Relaxed structures: Zr2Mo3Si4

One point defect at a time was put into Zr2Mo3Si4: Si vacancy (next to 5 Mo, 1 Si and 3 Zr); Zr vacancy; Mo-on-Zr antisite. The perfect cell has 36 atoms. Its lattice was held, and the atoms relaxed.

A neutral Si vacancy (next to 5 Mo, 1 Si and 3 Zr) in Zr2Mo3Si4 (P21/c), 36-atom cell, relaxed in r2SCAN:
35
Lattice="4.5256 0 6.2296 -2.1748 6.7395 6.2256 -2.1748 -6.7395 6.2256" pbc="T T T"
Si -0.787 -0.885 2.284
Mo 0.073 -1.098 4.671
Si -1.882 -2.477 5.413
Si 2.072 0.274 5.369
Zr 0.017 2.248 5.836
Mo -2.134 -6.68 6.253
Zr 2.364 -2.239 6.585
Si 0.32 -0.272 7.08
Mo -1.001 -2.25 7.781
Mo 2.278 1.11 7.779
Mo -1.018 4.464 7.817
Si 0.964 -3.652 8.455
Si 0.952 3.084 8.502
Si -2.985 -0.907 8.558
Zr -1.089 1.149 8.927
Zr -1.054 -5.592 8.957
Mo -3.253 3.363 9.327
Mo 3.439 3.355 9.33
Zr 1.246 -1.142 9.724
Zr 1.271 5.545 9.782
Si -0.804 -3.069 10.208
Si 3.153 0.901 10.154
Si -0.742 3.661 10.227
Mo 1.188 -4.454 10.887
Mo 1.162 2.198 10.896
Mo -2.19 -1.141 10.96
Si -0.194 0.258 11.562
Zr -2.16 2.228 12.056
Mo 2.332 0 12.456
Zr 0.137 -2.231 12.845
Si 2.08 2.565 13.176
Si 2.062 -4.232 13.273
Si -1.86 -0.312 13.345
Mo 0.13 1.103 13.99
Si 0.962 0.871 16.376

A neutral Si vacancy (next to 5 Mo, 1 Si and 3 Zr) in Zr2Mo3Si4 (P21/c), 36-atom cell, relaxed in PBEsol:
35
Lattice="4.4941 0 6.1953 -2.1678 6.7029 6.1972 -2.1678 -6.7029 6.1972" pbc="T T T"
Si -0.792 -0.885 2.269
Si -1.362 0.896 3.914
Mo 0.069 -1.095 4.648
Si 2.056 0.271 5.336
Si -1.882 -2.46 5.382
Zr 0.021 2.24 5.811
Mo -2.128 -6.654 6.222
Zr 2.341 -2.229 6.543
Si -2.451 -4.215 7.019
Si 0.307 -0.268 7.05
Mo -1.005 -2.238 7.744
Mo 2.26 1.105 7.74
Mo -1.02 4.447 7.767
Si 0.956 -3.629 8.408
Si -2.979 -0.903 8.515
Si 0.94 3.071 8.451
Zr -1.051 -5.562 8.923
Zr -1.087 1.143 8.889
Mo -3.241 3.344 9.283
Mo 3.408 3.34 9.29
Zr 1.225 -1.132 9.668
Zr 1.251 5.515 9.733
Si -0.807 -3.051 10.164
Si -0.753 3.638 10.176
Mo 1.173 -4.433 10.834
Mo 1.15 2.189 10.839
Mo -2.207 -1.15 10.923
Si -0.204 0.251 11.497
Zr -2.154 2.22 12.006
Mo 2.306 0 12.392
Zr 0.122 -2.222 12.781
Si 2.064 2.553 13.112
Si -1.855 -0.303 13.294
Mo 0.125 1.104 13.915
Si 0.947 0.87 16.3

A neutral Zr vacancy in Zr2Mo3Si4 (P21/c), 36-atom cell, relaxed in r2SCAN:
35
Lattice="4.5256 0 6.2296 -2.1748 6.7395 6.2256 -2.1748 -6.7395 6.2256" pbc="T T T"
Si -0.713 -0.819 2.31
Si -1.245 0.92 3.858
Mo 0.04 -1.137 4.719
Si 2.006 0.298 5.342
Zr 0.018 2.237 5.818
Zr 2.333 -2.227 6.674
Si 0.332 -0.28 7.096
Si -2.364 -4.329 7.159
Mo -1.011 -2.241 7.791
Mo 2.282 1.117 7.76
Mo -1.012 4.476 7.772
Si 0.908 -3.724 8.499
Si -2.976 -0.873 8.518
Si 0.948 3.09 8.47
Zr -1.071 1.145 8.938
Mo 3.425 -3.358 9.327
Zr 1.267 -1.146 9.738
Zr 1.24 5.601 9.729
Si -0.806 -3.189 10.143
Si -0.773 3.663 10.204
Mo -2.093 -1.119 10.892
Mo 1.2 2.24 10.87
Mo 1.193 -4.456 10.959
Si -0.154 0.268 11.587
Si 2.625 4.261 11.643
Si 2.622 -2.518 11.676
Zr -2.163 2.22 12.041
Mo 2.357 0.005 12.423
Zr 0.144 -2.231 12.831
Si 2.061 2.489 13.246
Si -1.964 -0.182 13.402
Mo 0.12 1.096 13.977
Mo 1.221 -3.321 15.572
Si 0.942 0.892 16.361
Mo 0.166 -0.008 18.649

A neutral Zr vacancy in Zr2Mo3Si4 (P21/c), 36-atom cell, relaxed in PBEsol:
35
Lattice="4.4941 0 6.1953 -2.1678 6.7029 6.1972 -2.1678 -6.7029 6.1972" pbc="T T T"
Si -0.718 -0.818 2.293
Si -1.229 0.921 3.844
Mo 0.033 -1.136 4.694
Si 1.987 0.297 5.299
Zr 0.016 2.231 5.803
Zr 2.307 -2.216 6.632
Si -2.337 -4.319 7.144
Si 0.321 -0.274 7.066
Mo 2.264 1.115 7.715
Mo -1.014 4.453 7.732
Mo -1.011 -2.226 7.755
Si 0.938 3.076 8.423
Si 0.896 -3.706 8.451
Zr -1.066 1.135 8.902
Mo 3.397 -3.339 9.28
Zr 1.246 -1.14 9.684
Zr 1.216 5.576 9.67
Si -0.815 -3.179 10.099
Si -0.777 3.639 10.159
Mo -2.095 -1.117 10.846
Mo 1.19 2.222 10.815
Mo 1.181 -4.435 10.907
Si -0.161 0.262 11.526
Si 2.59 -2.502 11.615
Si 2.588 4.241 11.577
Zr -2.152 2.214 11.985
Mo 2.334 0.007 12.36
Mo 2.312 6.694 12.359
Zr 0.126 -2.222 12.763
Si 2.043 2.473 13.187
Si -1.976 -0.166 13.355
Mo 0.111 1.092 13.907
Si 1.524 -0.873 14.669
Mo 1.201 -3.303 15.494
Si 0.931 0.89 16.285

A neutral Mo-on-Zr antisite in Zr2Mo3Si4 (P21/c), 36-atom cell, relaxed in r2SCAN:
36
Lattice="4.5256 0 6.2296 -2.1748 6.7395 6.2256 -2.1748 -6.7395 6.2256" pbc="T T T"
Si -0.702 -0.847 2.313
Si -1.293 0.885 3.893
Mo 0.118 -1.116 4.687
Si -1.863 -2.495 5.423
Si 2.029 0.311 5.353
Zr 0.021 2.228 5.836
Zr 2.343 -2.243 6.657
Si -2.435 -4.256 7.058
Si 0.336 -0.285 7.082
Mo -1.002 -2.24 7.801
Mo 2.313 1.102 7.782
Mo -1.006 4.418 7.755
Si 0.912 -3.703 8.503
Si -2.977 -0.879 8.531
Si 0.96 3.069 8.477
Mo -1.165 -5.391 8.872
Zr -1.062 1.121 8.94
Mo -3.245 3.35 9.342
Zr 1.286 -1.152 9.738
Zr 1.199 5.623 9.728
Si -0.789 -3.125 10.174
Si -0.767 3.637 10.197
Mo 1.174 -4.45 10.944
Mo -2.096 -1.123 10.907
Mo 1.205 2.234 10.877
Si -0.148 0.27 11.601
Si 2.621 4.247 11.63
Zr -2.153 2.217 12.06
Mo 2.353 -0.006 12.441
Mo 2.34 6.701 12.447
Zr 0.146 -2.225 12.844
Si 2.046 2.465 13.256
Si -1.955 -0.25 13.39
Mo 0.082 1.085 14.01
Mo 1.213 -3.323 15.547
Si 0.952 0.883 16.386

A neutral Mo-on-Zr antisite in Zr2Mo3Si4 (P21/c), 36-atom cell, relaxed in PBEsol:
36
Lattice="4.4941 0 6.1953 -2.1678 6.7029 6.1972 -2.1678 -6.7029 6.1972" pbc="T T T"
Si -0.713 -0.851 2.296
Si -1.29 0.884 3.883
Mo 0.106 -1.111 4.661
Si 2.008 0.312 5.31
Si -1.864 -2.477 5.393
Zr 0.019 2.22 5.813
Zr 2.316 -2.231 6.612
Si -2.421 -4.238 7.031
Si 0.322 -0.281 7.053
Mo 2.292 1.096 7.739
Mo -1.01 4.397 7.716
Mo -1.005 -2.232 7.765
Si 0.95 3.055 8.428
Si 0.908 -3.678 8.452
Mo -1.147 -5.382 8.855
Zr -1.059 1.113 8.904
Mo -3.237 3.333 9.299
Zr 1.262 -1.141 9.681
Zr 1.177 5.598 9.67
Si -0.793 -3.105 10.136
Si -0.775 3.615 10.152
Mo 1.189 2.222 10.822
Mo 1.164 -4.43 10.883
Mo -2.098 -1.116 10.859
Si -0.153 0.267 11.537
Si 2.587 4.231 11.563
Zr -2.143 2.207 12.01
Mo 2.328 -0.006 12.379
Mo 2.316 6.675 12.39
Zr 0.128 -2.215 12.776
Si 2.028 2.449 13.195
Si -1.954 -0.244 13.334
Mo 0.075 1.081 13.94
Si 1.521 -0.88 14.683
Mo 1.202 -3.314 15.472
Si 0.942 0.881 16.311
